Relaxed structures: Ca2AgCu3Sn4

One point defect at a time was put into Ca2AgCu3Sn4: Ca vacancy; Cu-on-Sn antisite (site 1 of 3). The perfect cell has 30 atoms. Its lattice was held, and the atoms relaxed.

Ca2AgCu3Sn4 (P-4m2), relaxed in r2SCAN:
{"group": "P-4m2", "cell": {"a": 4.414, "c": 11.167}, "sites": [["Ag", "1b", 0.5, 0.5, 0], ["Ca", "2g", 0, 0.5, 0.7554], ["Cu", "1a", 0, 0, 0], ["Cu", "2g", 0, 0.5, 0.3654], ["Sn", "1c", 0.5, 0.5, 0.5], ["Sn", "1d", 0, 0, 0.5], ["Sn", "2g", 0, 0.5, 0.1395]]}

Ca2AgCu3Sn4 (P-4m2), relaxed in PBEsol:
{"group": "P-4m2", "cell": {"a": 4.384, "c": 11.075}, "sites": [["Ag", "1b", 0.5, 0.5, 0], ["Ca", "2g", 0, 0.5, 0.7561], ["Cu", "1a", 0, 0, 0], ["Cu", "2g", 0, 0.5, 0.3652], ["Sn", "1c", 0.5, 0.5, 0.5], ["Sn", "1d", 0, 0, 0.5], ["Sn", "2g", 0, 0.5, 0.1392]]}

A neutral Ca vacancy in Ca2AgCu3Sn4 (P-4m2), 30-atom cell, relaxed in r2SCAN:
29
Lattice="4.4139 4.4139 0 -8.8279 4.4139 0 0 0 11.1667" pbc="T T T"
Cu -4.414 4.414 0.032
Ag -2.207 6.621 0.061
Sn -2.098 4.339 1.56
Sn 2.207 4.414 1.615
Sn -6.73 4.489 1.56
Ca -4.423 2.241 2.75
Ca -4.405 6.586 2.75
Cu -6.582 4.376 4.084
Cu 2.207 4.414 4.121
Cu -2.246 4.452 4.084
Sn 0.011 0.014 5.549
Sn -0.011 4.4 5.549
Sn -2.192 2.218 5.552
Sn 2.192 2.196 5.552
Sn -4.414 4.414 5.612
Sn -2.207 6.621 5.609
Cu 0 2.207 7.11
Cu -4.434 6.642 7.077
Cu 0.02 6.6 7.077
Ca -6.636 4.427 8.413
Ca -2.192 4.4 8.413
Ca 2.207 4.414 8.417
Sn -4.458 2.249 9.595
Sn -4.37 6.579 9.595
Sn 0 2.207 9.66
Ag -2.259 2.155 11.148
Ag 2.259 2.259 11.148
Cu 0.048 4.467 11.129
Cu -4.462 8.775 11.129

A neutral Ca vacancy in Ca2AgCu3Sn4 (P-4m2), 30-atom cell, relaxed in PBEsol:
29
Lattice="4.3837 4.3837 0 -8.7673 4.3837 0 0 0 11.0751" pbc="T T T"
Cu -4.384 4.384 0.05
Ag -2.192 6.575 0.077
Sn -2.063 4.29 1.534
Sn -6.704 4.477 1.534
Sn 2.192 4.384 1.616
Ca -4.403 2.239 2.715
Ca -4.365 6.529 2.715
Cu -6.533 4.345 4.039
Cu -2.234 4.422 4.039
Cu 2.192 4.384 4.097
Sn 0.014 0.014 5.504
Sn -2.178 2.205 5.509
Sn 2.178 2.179 5.509
Sn -0.014 4.369 5.504
Sn -4.384 4.384 5.566
Sn -2.192 6.575 5.56
Cu -4.402 6.597 7.02
Cu 0.019 6.554 7.02
Cu 0 2.192 7.062
Ca -6.598 4.403 8.352
Ca -2.169 4.365 8.352
Ca 2.192 4.384 8.353
Sn -4.441 2.249 9.517
Sn -4.326 6.518 9.517
Sn 0 2.192 9.594
Ag -2.257 2.12 11.047
Ag 2.257 2.264 11.047
Cu 4.317 4.319 11.029
Cu 0.067 4.448 11.029

A neutral Cu-on-Sn antisite (site 1 of 3) in Ca2AgCu3Sn4 (P-4m2), 30-atom cell, relaxed in r2SCAN:
{"group": "C222", "cell": {"a": 6.242, "b": 18.727, "c": 11.167}, "sites": [["Ag", "2b", 0, 0.5, 0], ["Ag", "4g", 0, 0.1657, 0], ["Ca", "4k", 0.25, 0.25, 0.7518], ["Ca", "8l", 0.2495, 0.0831, 0.251], ["Cu", "2a", 0, 0, 0], ["Cu", "2c", 0, 0.5, 0.5], ["Cu", "4g", 0, 0.3337, 0], ["Cu", "4k", 0.25, 0.25, 0.3691], ["Cu", "8l", 0.2459, 0.4212, 0.6305], ["Sn", "2d", 0, 0, 0.5], ["Sn", "4h", 0, 0.168, 0.5], ["Sn", "4h", 0, 0.3407, 0.5], ["Sn", "4k", 0.25, 0.25, 0.1404], ["Sn", "8l", 0.248, 0.417, 0.8581]]}

A neutral Cu-on-Sn antisite (site 1 of 3) in Ca2AgCu3Sn4 (P-4m2), 30-atom cell, relaxed in PBEsol:
{"group": "C222", "cell": {"a": 6.199, "b": 18.598, "c": 11.075}, "sites": [["Ag", "2b", 0, 0.5, 0], ["Ag", "4g", 0, 0.1661, 0], ["Ca", "4k", 0.25, 0.25, 0.7521], ["Ca", "8l", 0.2497, 0.4171, 0.2505], ["Cu", "2a", 0, 0, 0], ["Cu", "2c", 0, 0.5, 0.5], ["Cu", "4g", 0, 0.3335, 0], ["Cu", "4k", 0.25, 0.25, 0.3692], ["Cu", "8l", 0.245, 0.4217, 0.6312], ["Sn", "2d", 0, 0, 0.5], ["Sn", "4h", 0, 0.1676, 0.5], ["Sn", "4h", 0, 0.3409, 0.5], ["Sn", "4k", 0.25, 0.25, 0.1407], ["Sn", "8l", 0.2486, 0.4168, 0.8588]]}
